Monoclinic CrIrCo from first principles

This crystal was derived from CrIrNi (P21/m) by replacing Ni by Co.

We optimised the atoms and lattice with plane-wave r2SCAN in VASP, keeping the symmetry. For comparison we relaxed it with PBEsol (VASP) and the machine-learned potential MACE-MPA-0.

Computing times, on virtual CPUs of a shared Intel Xeon server
Method | k-points | One run
r2SCAN (VASP) | 11×10×11 | not given
PBEsol (VASP) | 11×10×11 | not given
MVS (VASP) | 11×10×11 | not given
MACE-MPA-0 | n/a | under 1 s on 1 CPU
PBEsol+DMFT (w2dynamics) | 8×8×8 | 17 min on 8 CPUs
One run is the wall time to compute the 6-atom cell from scratch, at fixed geometry with those k-points, plus any analysis of its bands, orbitals and charges, which differs between methods. DMFT's k-points and times are for primitive cells, which can have fewer atoms, and one run covers its bands and all the iterations of its loop.

The properties listed below are for a state with no moment on Co or Cr. The density of states is a broadened average over interpolated bands, and can be 20% or more from the value at the Fermi level itself.

Method | Formation energy (eV/atom) | Volume per atom (Å³) | Bulk modulus (GPa) | Density of states within 0.4 eV of E_F (states/eV per atom)
r2SCAN | 0.074 | 11.85 | n/a | 0.97
PBEsol | −0.140 | 11.72 | n/a | 1.02
MACE-MPA-0 | −0.094 | 12.05 | 248 | n/a

It has no band gap in r2SCAN, and the states at the Fermi level are mainly Co d and Cr d. Dynamical mean-field theory (PBEsol+DMFT in w2dynamics; U = 7.3 eV and J = 0.88 eV on Co d; U = 4.5 eV and J = 0.7 eV on Cr d) describes the paramagnet at 600 K. Such results depend on U and J. The paramagnet is a Fermi liquid. It has a mass enhancement of 1.4 and no large unscreened d moment.

At 0 K, MACE-MPA-0 finds no imaginary vibration in a supercell of 48 atoms. In r2SCAN it is unstable against its elements.

The crystal is monoclinic, P21/m (No. 11), with a = 4.456 Å, b = 4.082 Å, c = 4.492 Å, β = 119.5°. Its sites are Cr 2e (0.167, 3/4, 0.164); Co 2e (0.501, 1/4, 0.154); Ir 2e (0.186, 1/4, 0.507).